Monoclinic La2AgAuO6 from first principles

This crystal was modelled from LaCuO3 (Ama2) by replacing Cu by Au, then replacing 50% of the Au by Ag in an ordered pattern.

r2SCAN: meta-GGA DFT (our DFT code), gave the structure
HSE06: hybrid DFT (VASP), at the r2SCAN geometry
PBEsol: plane-wave DFT (our DFT code), relaxed for itself
MACE-MPA-0: machine-learned potential, relaxed for itself

Computing times, on virtual CPUs of a shared AMD EPYC server
Method | k-points | One run
r2SCAN (our DFT code) | 5×7×7 | 2.1 min on 1 CPU
PBEsol (our DFT code) | 5×7×7 | 94 s on 1 CPU
r2SCAN (our DFT code, second run) | 5×7×7 | 66 s on 1 CPU
DD-RSH-CAM (VASP) | 3×4×4 | not given
HSE06 (VASP) | 3×4×4 | not given
MACE-MPA-0 | n/a | under 1 s on 1 CPU
One run is the wall time to compute the 10-atom cell from scratch, at fixed geometry with those k-points, plus any analysis of its bands, orbitals and charges, which differs between methods. One run of DD-RSH-CAM (VASP) leaves out the run for its permittivity.

Monoclinic, Pm (No. 6), with a = 4.022 Å, b = 5.704 Å, c = 6.873 Å, β = 106.9°
O 2c (0.899, 0.250, 0.000), 2c (0.306, 0.244, 0.657), 2c (0.647, 0.256, 0.340)
Ag 1a (0.571, 0, 0.844)
Au 1b (0.741, 1/2, 0.158)
La 1a (0.159, 0, 0.339), 1b (0.819, 1/2, 0.664)

La has 8 O at 2.45 to 2.67 Å; Ag has 4 O at 1.98 to 2.02 Å; Au has 4 O at 1.98 to 2.01 Å.

At 0 K, r2SCAN finds no imaginary vibration at the zone centre.

Property | r2SCAN | HSE06 | PBEsol | MACE-MPA-0
Band gap (eV) | 1.41 | 2.53 | 1.17 | n/a
Formation energy (eV/atom) | −2.044 | n/a | −1.919 | −2.003
Volume per atom (Å³) | 15.08 | n/a | 14.75 | 15.43
Mean static permittivity | 14.2 | n/a | n/a | n/a
Bulk modulus (GPa) | n/a | n/a | 112 | 102
Harmonic-mean hole mass (m_e) | 2.37 | n/a | 2.16 | n/a

In r2SCAN the valence edge is mainly O p; the conduction edge is mainly O p and Ag d. The hybrid DD-RSH-CAM in the program VASP disagrees on the band gap, giving 3.50 eV.